Relaxed structures: HfGeW2Si2

In HfGeW2Si2, every Hf atom was replaced by Zr, Nb or Ta. Each began in the structure of HfGeW2Si2, and the atoms and the lattice relaxed within its symmetry.

HfGeW2Si2 (Amm2), unstable to distortion according to a learned potential, relaxed in HSE06:
{"group": "Amm2", "cell": {"a": 3.554, "b": 4.23, "c": 12.297}, "sites": [["Ge", "2b", 0.5, 0, 0.926], ["Hf", "2a", 0, 0, 0.0939], ["Si", "2a", 0, 0, 0.7545], ["Si", "2b", 0.5, 0, 0.2474], ["W", "2a", 0, 0, 0.3862], ["W", "2b", 0.5, 0, 0.5919]]}

ZrGeW2Si2 (Amm2), unstable to distortion according to a learned potential, relaxed in PBEsol:
{"group": "Amm2", "cell": {"a": 3.541, "b": 4.244, "c": 12.283}, "sites": [["Ge", "2b", 0.5, 0, 0.9246], ["Si", "2a", 0, 0, 0.754], ["Si", "2b", 0.5, 0, 0.2486], ["W", "2a", 0, 0, 0.3891], ["W", "2b", 0.5, 0, 0.5909], ["Zr", "2a", 0, 0, 0.0928]]}

ZrGeW2Si2 (Amm2), unstable to distortion according to a learned potential, relaxed in HSE06:
{"group": "Amm2", "cell": {"a": 3.579, "b": 4.233, "c": 12.282}, "sites": [["Ge", "2b", 0.5, 0, 0.9256], ["Si", "2a", 0, 0, 0.755], ["Si", "2b", 0.5, 0, 0.2479], ["W", "2a", 0, 0, 0.3858], ["W", "2b", 0.5, 0, 0.5914], ["Zr", "2a", 0, 0, 0.0944]]}

NbGeW2Si2 (Amm2), unstable to distortion according to a learned potential, relaxed in PBEsol:
{"group": "Amm2", "cell": {"a": 3.322, "b": 4.289, "c": 12.511}, "sites": [["Ge", "2b", 0.5, 0, 0.9257], ["Nb", "2a", 0, 0, 0.088], ["Si", "2a", 0, 0, 0.7538], ["Si", "2b", 0.5, 0, 0.2451], ["W", "2a", 0, 0, 0.395], ["W", "2b", 0.5, 0, 0.5924]]}

NbGeW2Si2 (Amm2), unstable to distortion according to a learned potential, relaxed in HSE06:
{"group": "Amm2", "cell": {"a": 3.336, "b": 4.282, "c": 12.541}, "sites": [["Ge", "2b", 0.5, 0, 0.9276], ["Nb", "2a", 0, 0, 0.0888], ["Si", "2a", 0, 0, 0.7542], ["Si", "2b", 0.5, 0, 0.2447], ["W", "2a", 0, 0, 0.392], ["W", "2b", 0.5, 0, 0.5927]]}

TaGeW2Si2 (Amm2), unstable to distortion according to a learned potential, relaxed in PBEsol:
{"group": "Amm2", "cell": {"a": 3.32, "b": 4.293, "c": 12.53}, "sites": [["Ge", "2b", 0.5, 0, 0.9252], ["Si", "2a", 0, 0, 0.754], ["Si", "2b", 0.5, 0, 0.2452], ["Ta", "2a", 0, 0, 0.0875], ["W", "2a", 0, 0, 0.3951], ["W", "2b", 0.5, 0, 0.593]]}

TaGeW2Si2 (Amm2), unstable to distortion according to a learned potential, relaxed in HSE06:
{"group": "Amm2", "cell": {"a": 3.342, "b": 4.287, "c": 12.546}, "sites": [["Ge", "2b", 0.5, 0, 0.9271], ["Si", "2a", 0, 0, 0.7544], ["Si", "2b", 0.5, 0, 0.245], ["Ta", "2a", 0, 0, 0.0884], ["W", "2a", 0, 0, 0.3919], ["W", "2b", 0.5, 0, 0.5932]]}

TaGeW2Si2 (Amm2), held on the lattice of HfGeW2Si2, relaxed in r2SCAN:
{"group": "Amm2", "cell": {"a": 3.56, "b": 4.227, "c": 12.32}, "sites": [["Ge", "2b", 0.5, 0, 0.9298], ["Si", "2a", 0, 0, 0.755], ["Si", "2b", 0.5, 0, 0.2445], ["Ta", "2a", 0, 0, 0.0917], ["W", "2a", 0, 0, 0.3867], ["W", "2b", 0.5, 0, 0.5921]]}

TaGeW2Si2 (Amm2), held on the lattice of HfGeW2Si2, relaxed in PBEsol:
{"group": "Amm2", "cell": {"a": 3.51, "b": 4.238, "c": 12.306}, "sites": [["Ge", "2b", 0.5, 0, 0.9275], ["Si", "2a", 0, 0, 0.7546], ["Si", "2b", 0.5, 0, 0.2449], ["Ta", "2a", 0, 0, 0.0897], ["W", "2a", 0, 0, 0.3912], ["W", "2b", 0.5, 0, 0.5921]]}

TaGeW2Si2 (Amm2), held on the lattice of HfGeW2Si2, relaxed in HSE06:
{"group": "Amm2", "cell": {"a": 3.555, "b": 4.229, "c": 12.297}, "sites": [["Ge", "2b", 0.5, 0, 0.9297], ["Si", "2a", 0, 0, 0.7557], ["Si", "2b", 0.5, 0, 0.2445], ["Ta", "2a", 0, 0, 0.0917], ["W", "2a", 0, 0, 0.3862], ["W", "2b", 0.5, 0, 0.5921]]}
